Relaxed structures: Ga4B2P5Sb

In Ga4B2P5Sb, every Ga atom was replaced by Al or In. Each began in the structure of Ga4B2P5Sb, and the atoms and the lattice relaxed within its symmetry.

Ga4B2P5Sb (P3m1), relaxed in PBEsol (VASP):
{"group": "P3m1", "cell": {"a": 3.688, "c": 18.552}, "sites": [["B", "1a", 0, 0, 0.4813], ["B", "1c", "2/3", "1/3", 0.3455], ["Ga", "1a", 0, 0, 0.0168], ["Ga", "1b", "1/3", "2/3", 0.1893], ["Ga", "1b", "1/3", "2/3", 0.6324], ["Ga", "1c", "2/3", "1/3", 0.8457], ["P", "1a", 0, 0, 0.1422], ["P", "1a", 0, 0, 0.5872], ["P", "1b", "1/3", "2/3", 0.3155], ["P", "1c", "2/3", "1/3", 0.4506], ["P", "1c", "2/3", "1/3", 0.9695], ["Sb", "1b", "1/3", "2/3", 0.7739]]}

Al4B2P5Sb (P3m1), relaxed in PBEsol (VASP):
{"group": "P3m1", "cell": {"a": 3.682, "c": 18.859}, "sites": [["Al", "1a", 0, 0, 0.0181], ["Al", "1b", "1/3", "2/3", 0.1902], ["Al", "1b", "1/3", "2/3", 0.6324], ["Al", "1c", "2/3", "1/3", 0.8469], ["B", "1a", 0, 0, 0.4808], ["B", "1c", "2/3", "1/3", 0.3463], ["P", "1a", 0, 0, 0.1423], ["P", "1a", 0, 0, 0.5855], ["P", "1b", "1/3", "2/3", 0.3157], ["P", "1c", "2/3", "1/3", 0.4496], ["P", "1c", "2/3", "1/3", 0.9699], ["Sb", "1b", "1/3", "2/3", 0.7724]]}

In4B2P5Sb (P3m1), unstable to distortion according to a learned potential, relaxed in PBEsol (VASP):
{"group": "P3m1", "cell": {"a": 3.897, "c": 19.84}, "sites": [["B", "1a", 0, 0, 0.4777], ["B", "1c", "2/3", "1/3", 0.3522], ["In", "1a", 0, 0, 0.0203], ["In", "1b", "1/3", "2/3", 0.1985], ["In", "1b", "1/3", "2/3", 0.6264], ["In", "1c", "2/3", "1/3", 0.8428], ["P", "1a", 0, 0, 0.1459], ["P", "1a", 0, 0, 0.576], ["P", "1b", "1/3", "2/3", 0.3257], ["P", "1c", "2/3", "1/3", 0.4498], ["P", "1c", "2/3", "1/3", 0.9675], ["Sb", "1b", "1/3", "2/3", 0.7671]]}

In4B2P5Sb (P3m1), held on the lattice of Ga4B2P5Sb, relaxed in r2SCAN (VASP):
{"group": "P3m1", "cell": {"a": 3.712, "c": 18.561}, "sites": [["B", "1a", 0, 0, 0.4745], ["B", "1c", "2/3", "1/3", 0.3492], ["In", "1a", 0, 0, 0.0215], ["In", "1b", "1/3", "2/3", 0.2008], ["In", "1b", "1/3", "2/3", 0.6267], ["In", "1c", "2/3", "1/3", 0.8432], ["P", "1a", 0, 0, 0.1472], ["P", "1a", 0, 0, 0.5755], ["P", "1b", "1/3", "2/3", 0.3284], ["P", "1c", "2/3", "1/3", 0.4497], ["P", "1c", "2/3", "1/3", 0.9679], ["Sb", "1b", "1/3", "2/3", 0.7653]]}

In4B2P5Sb (P3m1), held on the lattice of Ga4B2P5Sb, relaxed in PBEsol (VASP):
{"group": "P3m1", "cell": {"a": 3.688, "c": 18.552}, "sites": [["B", "1a", 0, 0, 0.4722], ["B", "1c", "2/3", "1/3", 0.3485], ["In", "1a", 0, 0, 0.0233], ["In", "1b", "1/3", "2/3", 0.2032], ["In", "1b", "1/3", "2/3", 0.6252], ["In", "1c", "2/3", "1/3", 0.844], ["P", "1a", 0, 0, 0.1486], ["P", "1a", 0, 0, 0.5732], ["P", "1b", "1/3", "2/3", 0.3307], ["P", "1c", "2/3", "1/3", 0.4493], ["P", "1c", "2/3", "1/3", 0.9684], ["Sb", "1b", "1/3", "2/3", 0.7636]]}
